Relaxed structures: RuO4

In RuO4, every Ru atom was replaced by Fe or Os. Each began in the structure of RuO4, and the atoms and the lattice relaxed within its symmetry.

RuO4 (I-42m), relaxed in HSE06+D3 (VASP):
{"group": "I-42m", "cell": {"a": 4.531, "c": 8.135}, "sites": [["O", "8i", 0.2133, 0.2133, 0.8821], ["Ru", "2a", 0, 0, 0]]}

RuO4 (I-42m), relaxed in rev-vdW-DF2 (VASP):
{"group": "I-42m", "cell": {"a": 4.394, "c": 8.112}, "sites": [["O", "8i", 0.2239, 0.2239, 0.8796], ["Ru", "2a", 0, 0, 0]]}

RuO4 (I-42m), relaxed in r2SCAN+D3(BJ) (VASP):
{"group": "I-42m", "cell": {"a": 4.307, "c": 7.988}, "sites": [["O", "8i", 0.2269, 0.2269, 0.8786], ["Ru", "2a", 0, 0, 0]]}

RuO4 (I-42m), relaxed in sX-LDA (VASP):
{"group": "I-42m", "cell": {"a": 4.251, "c": 7.757}, "sites": [["O", "8i", 0.2251, 0.2251, 0.8776], ["Ru", "2a", 0, 0, 0]]}

RuO4 (I-42m), relaxed in LDA+U (SIESTA):
{"group": "I-42m", "cell": {"a": 4.131, "c": 7.762}, "sites": [["O", "8i", 0.2375, 0.2375, 0.8743], ["Ru", "2a", 0, 0, 0]]}

FeO4 (I-42m), relaxed in HSE06+D3 (VASP):
{"group": "I-42m", "cell": {"a": 4.409, "c": 8.024}, "sites": [["Fe", "2a", 0, 0, 0], ["O", "8i", 0.2058, 0.2058, 0.887]]}

FeO4 (I-42m), relaxed in rev-vdW-DF2 (VASP):
{"group": "I-42m", "cell": {"a": 4.168, "c": 7.831}, "sites": [["Fe", "2a", 0, 0, 0], ["O", "8i", 0.2222, 0.2222, 0.8817]]}

FeO4 (I-42m), relaxed in r2SCAN+D3(BJ) (VASP):
{"group": "I-42m", "cell": {"a": 4.102, "c": 7.729}, "sites": [["Fe", "2a", 0, 0, 0], ["O", "8i", 0.2239, 0.2239, 0.881]]}

FeO4 (I-42m), relaxed in sX-LDA (VASP):
{"group": "I-42m", "cell": {"a": 4.025, "c": 7.536}, "sites": [["Fe", "2a", 0, 0, 0], ["O", "8i", 0.2203, 0.2203, 0.8821]]}

FeO4 (I-42m), relaxed in LDA+U (SIESTA):
{"group": "I-42m", "cell": {"a": 3.911, "c": 7.463}, "sites": [["Fe", "2a", 0, 0, 0], ["O", "8i", 0.2329, 0.2329, 0.8773]]}

OsO4 (I-42m), relaxed in HSE06+D3 (VASP):
{"group": "I-42m", "cell": {"a": 4.673, "c": 8.108}, "sites": [["O", "8i", 0.2109, 0.2109, 0.8797], ["Os", "2a", 0, 0, 0]]}

OsO4 (I-42m), relaxed in rev-vdW-DF2 (VASP):
{"group": "I-42m", "cell": {"a": 4.45, "c": 8.121}, "sites": [["O", "8i", 0.2245, 0.2245, 0.8782], ["Os", "2a", 0, 0, 0]]}

OsO4 (I-42m), relaxed in r2SCAN+D3(BJ) (VASP):
{"group": "I-42m", "cell": {"a": 4.373, "c": 8.042}, "sites": [["O", "8i", 0.2266, 0.2266, 0.8781], ["Os", "2a", 0, 0, 0]]}

OsO4 (I-42m), relaxed in sX-LDA (VASP):
{"group": "I-42m", "cell": {"a": 4.316, "c": 7.779}, "sites": [["O", "8i", 0.2244, 0.2244, 0.8766], ["Os", "2a", 0, 0, 0]]}

OsO4 (I-42m), relaxed in LDA+U (SIESTA):
{"group": "I-42m", "cell": {"a": 4.201, "c": 7.783}, "sites": [["O", "8i", 0.2353, 0.2353, 0.8744], ["Os", "2a", 0, 0, 0]]}

FeO4 (I-42m), held on the lattice of RuO4, relaxed in HSE06+D3 (VASP):
{"group": "I-42m", "cell": {"a": 4.532, "c": 8.13}, "sites": [["Fe", "2a", 0, 0, 0], ["O", "8i", 0.2003, 0.2003, 0.8885]]}

FeO4 (I-42m), held on the lattice of RuO4, relaxed in rev-vdW-DF2 (VASP):
{"group": "I-42m", "cell": {"a": 4.394, "c": 8.112}, "sites": [["Fe", "2a", 0, 0, 0], ["O", "8i", 0.2109, 0.2109, 0.8859]]}

FeO4 (I-42m), held on the lattice of RuO4, relaxed in r2SCAN+D3(BJ) (VASP):
{"group": "I-42m", "cell": {"a": 4.308, "c": 7.986}, "sites": [["Fe", "2a", 0, 0, 0], ["O", "8i", 0.2133, 0.2133, 0.885]]}

FeO4 (I-42m), held on the lattice of RuO4, relaxed in sX-LDA (VASP):
{"group": "I-42m", "cell": {"a": 4.253, "c": 7.759}, "sites": [["Fe", "2a", 0, 0, 0], ["O", "8i", 0.2087, 0.2087, 0.8856]]}

FeO4 (I-42m), held on the lattice of RuO4, relaxed in LDA+U (SIESTA):
{"group": "I-42m", "cell": {"a": 4.132, "c": 7.77}, "sites": [["Fe", "2a", 0, 0, 0], ["O", "8i", 0.2207, 0.2207, 0.8823]]}
